Computed properties of Cu2Br3 (R-3c)

Cu2Br3 was built from Ag2F3 (R-3c) by replacing Ag by Na, then replacing F by Br, then replacing Na by Cu.

Method
The geometry is from PBEsol (Quantum ESPRESSO, 45 Ry cutoff) under symmetry constraints. Single-point runs followed with the hybrid HSEsol (our DFT code) and r2SCAN (our DFT code). Values from the machine-learned potential PET-OMat-S follow a separate relaxation.

Computing times, on virtual CPUs of a shared Intel Xeon (Granite Rapids) server
Method | k-points | One run
PBEsol (Quantum ESPRESSO) | 5×5×5 | not given
r2SCAN (our DFT code) | 5×5×5 | 2.1 min on 4 CPUs
HSEsol (our DFT code) | 3×3×3 | 5.5 min on 2 CPUs
PET-OMat-S | n/a | under 1 s on 1 CPU
One run is the wall time to compute the 10-atom cell from scratch, at fixed geometry with those k-points, plus any analysis of its bands, orbitals and charges, which differs between methods.

The cell's proportions changed by 42% as it relaxed. A machine-learned potential finds that this structure, once disturbed, distorts and gains at least 49 meV per atom. The density of states is a broadened average over interpolated bands, and can be 20% or more from the value at the Fermi level itself. The formation energy's elemental references include the Br2 molecule. The spins were started parallel, and another order may lie lower.

Structure
{"space_group": "R-3c (No. 167, hexagonal axes)", "abc_angstrom": [6.409, 6.409, 17.525], "angles": [90, 90, 120], "sites": [["Br", "18e", 0, 0.6784, 0.25], ["Cu", "12c", 0, 0, 0.1601]]}

Properties
Formation energy (eV/atom): PBEsol gives −0.372, PET-OMat-S gives −0.376
Spin moment per atom (μB): PBEsol gives 0.09, HSEsol gives 0.20, r2SCAN gives 0.20
Volume per atom (Å³): PBEsol gives 20.78, PET-OMat-S gives 22.05
Density of states at E_F (states/eV per atom): PBEsol gives 1.00, r2SCAN gives 0.58

It has no band gap in PBEsol, and the states at the Fermi level are mainly Cu d and Br p.

Stability
At 0 K, PET-OMat-S finds it unstable against strain.